Relaxed structures: Sn4S2SeTe

Superlattices of Sn4S2SeTe and Pb4S2SeTe were built with (001) interfaces. Each has n planes of Sn and then n of Pb, and n was varied. Indices refer to the conventional cell of the ordered crystal (Pm). Each stands free: its atoms and lattice relaxed, so the two kinds of layer share one in-plane lattice. The two pure crystals are given unstrained, in the same structure.

Sn4S2SeTe (Pm), relaxed in PBEsol (VASP):
{"group": "Pm", "cell": {"a": 4.527, "b": 4.115, "c": 11.371, "beta": 90.53}, "sites": [["S", "1b", 0.0208, 0.5, 0.3567], ["S", "1b", 0.4955, 0.5, 0.8441], ["Se", "1a", 0.9995, 0, 0.639], ["Sn", "1a", 0.6569, 0, 0.3972], ["Sn", "1a", 0.8659, 0, 0.8798], ["Sn", "1b", 0.0449, 0.5, 0.1278], ["Sn", "1b", 0.4085, 0.5, 0.6182], ["Te", "1a", 0.508, 0, 0.1374]]}

Sn2Pb2S2SeTe (Pm), 2 + 2 superlattice, relaxed in PBEsol (VASP):
{"group": "Pm", "cell": {"a": 4.274, "b": 4.212, "c": 12.579, "beta": 91.04}, "sites": [["Pb", "1a", 0.2609, 0, 0.6094], ["Pb", "1b", 0.7627, 0.5, 0.8373], ["S", "1b", 0.7104, 0.5, 0.1535], ["S", "1b", 0.7371, 0.5, 0.6157], ["Se", "1a", 0.2288, 0, 0.3795], ["Sn", "1a", 0.2918, 0, 0.1398], ["Sn", "1b", 0.7396, 0.5, 0.3662], ["Te", "1a", 0.2686, 0, 0.8987]]}

Sn2Pb2S2SeTe (Pm), 4 + 4 superlattice, relaxed in PBEsol (VASP):
{"group": "Pm", "cell": {"a": 4.352, "b": 4.208, "c": 24.452, "beta": 92.1}, "sites": [["Pb", "1a", 0.2987, 0, 0.1945], ["Pb", "1a", 0.3169, 0, 0.441], ["Pb", "1b", 0.7823, 0.5, 0.0811], ["Pb", "1b", 0.8273, 0.5, 0.3223], ["S", "1b", 0.4997, 0.5, 0.9109], ["S", "1b", 0.8206, 0.5, 0.195], ["S", "1b", 0.8635, 0.5, 0.4394], ["S", "1b", 0.8842, 0.5, 0.6785], ["Se", "1a", 0.3319, 0, 0.3141], ["Se", "1a", 0.9637, 0, 0.8069], ["Sn", "1a", 0.106, 0, 0.9226], ["Sn", "1a", 0.2519, 0, 0.6983], ["Sn", "1b", 0.5334, 0.5, 0.8046], ["Sn", "1b", 0.8691, 0.5, 0.57], ["Te", "1a", 0.2752, 0, 0.0508], ["Te", "1a", 0.3755, 0, 0.57]]}

Pb4S2SeTe (Pm), relaxed in PBEsol (VASP):
{"group": "Pm", "cell": {"a": 4.308, "b": 4.3, "c": 12.494, "beta": 90.01}, "sites": [["Pb", "1a", 0.7331, 0, 0.8649], ["Pb", "1a", 0.7588, 0, 0.3847], ["Pb", "1b", 0.2486, 0.5, 0.1525], ["Pb", "1b", 0.2531, 0.5, 0.6346], ["S", "1b", 0.245, 0.5, 0.3755], ["S", "1b", 0.2581, 0.5, 0.8572], ["Se", "1a", 0.7548, 0, 0.6174], ["Te", "1a", 0.7484, 0, 0.1131]]}
